Relaxed structures: HfSi5C6

In HfSi5C6, one C atom in 12 (site 2 of 6) was replaced by B or N. All runs used one cell of 24 atoms, in which the atoms and the lattice relaxed.

B substituting for C (site 2 of 6) in HfSi5C6 (Pm), 1 in 12, spin-polarized, relaxed in PBE:
24
Lattice="0 -6.348 0 5.5581 -3.174 0.0126 0.0182 3.174 7.8902" pbc="T T T"
B 2.779 -4.761 0.039
C 2.762 -1.587 0.061
Si 4.661 -7.935 0.599
Si 4.701 -4.761 0.613
Si 1.788 -6.373 0.702
Si 1.788 -3.149 0.702
C 4.77 -7.935 2.475
C 4.785 -4.761 2.485
C 1.692 -3.162 2.59
C 1.692 -0.012 2.59
Hf 3.691 -6.345 3.307
Si 0.914 -4.761 3.272
Hf 3.691 -3.177 3.307
Si 0.907 -1.587 3.296
C 0.951 -4.761 5.247
C 0.937 -1.587 5.229
C 3.753 -3.198 5.46
C 3.753 0.024 5.46
Si 0.042 -3.17 5.93
Si 2.79 -1.587 5.949
Si 0.042 -0.004 5.93
Si 2.796 -4.761 6.015
C 0.049 -3.17 7.832
C 0.049 -0.004 7.832

N substituting for C (site 2 of 6) in HfSi5C6 (Pm), 1 in 12, relaxed in PBE:
24
Lattice="0 -6.3151 0 5.4701 -3.1576 0.0248 0.0356 3.1576 7.8455" pbc="T T T"
N 2.701 -4.736 0.061
C 2.72 -1.579 0.059
Si 4.588 -7.894 0.603
Si 4.632 -4.736 0.617
Si 1.787 -6.34 0.676
Si 1.787 -3.133 0.676
C 4.699 -7.894 2.456
C 4.691 -4.736 2.454
C 1.702 -3.169 2.537
C 1.702 0.011 2.537
Si 0.921 -4.736 3.24
Si 0.934 -1.579 3.224
Hf 3.658 -6.32 3.337
Hf 3.658 -3.152 3.337
C 0.936 -4.736 5.21
C 0.934 -1.579 5.214
C 3.665 -3.148 5.511
C 3.665 -0.01 5.511
Si 0.038 -3.159 5.89
Si 0.038 0.002 5.89
Si 2.749 -4.736 5.989
Si 2.748 -1.579 5.954
C 0.07 -3.152 7.781
C 0.07 -0.005 7.781
